Tetragonal Au4TeSe5 from first principles

This crystal was modelled from Ag4TeSe5 (I4/m) by replacing Ag by Au.

VASP relaxed the cell in r2SCAN, with PBE PAW potentials (Se, Te, Au), a 500 eV cutoff, Gaussian smearing of 0.1 eV. A copy was also relaxed with PBEsol (VASP), the machine-learned potential MACE-MPA-0 and BEEF-vdW (VASP).

Computing times, on virtual CPUs of a shared Intel Xeon server
Method | k-points | One run
r2SCAN (VASP) | 7×7×7 | not given
PBEsol (VASP) | 7×7×7 | not given
BEEF-vdW (VASP) | 7×7×7 | not given
r2SCAN+D3(BJ) (GPAW) | 7×7×7 | 5.6 min on 6 CPUs
HSE06 (VASP) | 6×6×6 | not given
MACE-MPA-0 | n/a | under 1 s on 1 CPU
One run is the wall time to compute the 10-atom cell from scratch, at fixed geometry with those k-points, plus any analysis of its bands, orbitals and charges, which differs between methods. HSE06 (VASP) takes its exact exchange from every second k-point along each axis.

A machine-learned potential finds that this structure, once disturbed, distorts and gains at least 107 meV per atom. Optical values are for the mean permittivity over polarisations, from direct transitions, broadened by 0.1 eV or more, and lack excitons, local fields and phonons. They have a k-mesh of their own (10×10×10), which can leave them a few per cent off. Free electrons have Gaussian fillings of 0.2 eV here, and an assumed damping of 0.1 eV. In tests on known metals, the reflectance of orange or red light was typically 5 points off, but up to 30 in coloured ones such as copper and gold. In tests on known crystals, the index and extinction at 193 nm were typically 0.1 off, and at times 0.6. BEEF-vdW is a GGA with nonlocal correlation for dispersion forces, fitted with surface chemistry in mind.

The crystal is tetragonal (I4/m). Its primitive cell in extended XYZ format, in Å:
10
Lattice="-4.3615 4.3615 2.806 4.3615 -4.3615 2.806 4.3615 4.3615 -2.806" pbc="T T T"
Se 0 0 2.806
Se 5.992 0.922 0
Se -1.631 3.44 2.806
Se 0.922 2.731 0
Se 3.44 1.631 2.806
Au 3.453 1.755 0
Au 0.909 2.607 2.806
Au 1.755 5.27 0
Au 2.607 -0.909 2.806
Te 0 0 0

At 0 K, MACE-MPA-0 finds it unstable, with imaginary vibration in a supercell of 80 atoms (down to 83i cm⁻¹). In r2SCAN it is unstable against its elements.

Property | r2SCAN | PBEsol | MACE-MPA-0 | BEEF-vdW
Formation energy (eV/atom) | 0.063 | 0.024 | 0.044 | 0.087
Volume per atom (Å³) | 21.35 | 20.68 | 22.08 | 22.61
Reflectance at 589 nm (%) | 77.0 | 78.8 | n/a | 72.3
Refractive index at 589 nm | 1.86 | 1.79 | n/a | 2.05
Extinction coefficient at 193 nm | 1.56 | 1.64 | n/a | 1.19
Bulk modulus (GPa) | n/a | n/a | 83 | n/a

It has no band gap in r2SCAN, and the states at the Fermi level are mainly Se p and Au d. It has none in HSE06 either.